Computed properties of Ti2CoSb (P21/m)

Ti2CoSb was modelled from Zr2CoSb (P21/m) by replacing Zr by Ti.

r2SCAN: meta-GGA DFT (our DFT code), gave the structure
HSE06: hybrid DFT (our DFT code), relaxed for itself
PBEsol: plane-wave DFT (our DFT code), relaxed for itself
PBEsol+SOC: plane-wave DFT (VASP), at the r2SCAN geometry

Computing times, on virtual CPUs of a shared AMD EPYC server
Method | k-points | One run
r2SCAN (our DFT code) | 7×9×5 | 91 s on 1 CPU
PBEsol (our DFT code) | 7×9×5 | 53 s on 1 CPU
PBEsol+SOC (VASP) | 7×9×5 | not given
r2SCAN (our DFT code, second run) | 7×9×5 | 54 s on 1 CPU
HSE06 (our DFT code) | 6×7×4 | 91 s on 4 CPUs
HISS (our DFT code) | 6×7×4 | 60 s on 4 CPUs
PBEsol+DMFT (w2dynamics) | 10×8×6 | not given
One run is the wall time to compute the 8-atom cell from scratch, at fixed geometry with those k-points, plus any analysis of its bands, orbitals and charges, which differs between methods. DMFT's k-points and times are for primitive cells, which can have fewer atoms, and one run covers its bands and all the iterations of its loop.

The properties listed below are for a state with no moment on Co. HSE06 tends to make a metal's bands too wide and its moments too large, so a GGA is often nearer to measurement. The density of states is a broadened average over interpolated bands, and can be 20% or more from the value at the Fermi level itself.

The crystal is monoclinic (P21/m). Its primitive cell in extended XYZ format, in Å:
8
Lattice="5.394 0 0.0845 0 3.6492 0 -2.2575 0 6.8587" pbc="T T T"
Co -1.225 2.737 5.441
Co 4.361 0.912 1.502
Ti -0.063 2.737 2.753
Ti 3.2 0.912 4.19
Ti 2.048 2.737 6.564
Ti 1.089 0.912 0.379
Sb 2.624 2.737 2.026
Sb 0.512 0.912 4.917

At 0 K, PBEsol finds no imaginary vibration at the zone centre.

Property | r2SCAN | HSE06 | PBEsol | PBEsol+SOC
Formation energy (eV/atom) | −0.391 | −0.322 | −0.435 | n/a
Volume per atom (Å³) | 16.96 | 16.76 | 16.51 | n/a
Bulk modulus (GPa) | 125 | n/a | 131 | n/a
Density of states at E_F (states/eV per atom) | 0.69 | 0.41 | 0.81 | 0.82
Shear modulus (GPa) | 60 | n/a | 55 | n/a
Debye temperature from elasticity (K) | 385 | n/a | 369 | n/a
Highest phonon at Γ (cm⁻¹) | n/a | 290 | 277 | n/a

It has no band gap in r2SCAN, and the states at the Fermi level are mainly Ti d and Co d. It has none in HSE06 or HISS either. Dynamical mean-field theory (PBEsol+DMFT in w2dynamics; U = 7.3 eV and J = 0.88 eV on Co d; U = 3.7 eV and J = 0.57 eV on Ti d; a static U of 2 eV on Sb p) describes the paramagnet at 600 K. Such results depend on U and J, and some true Mott insulators stay metals. The paramagnet is a Fermi liquid. It has a mass enhancement of 1.2 and no large unscreened d moment.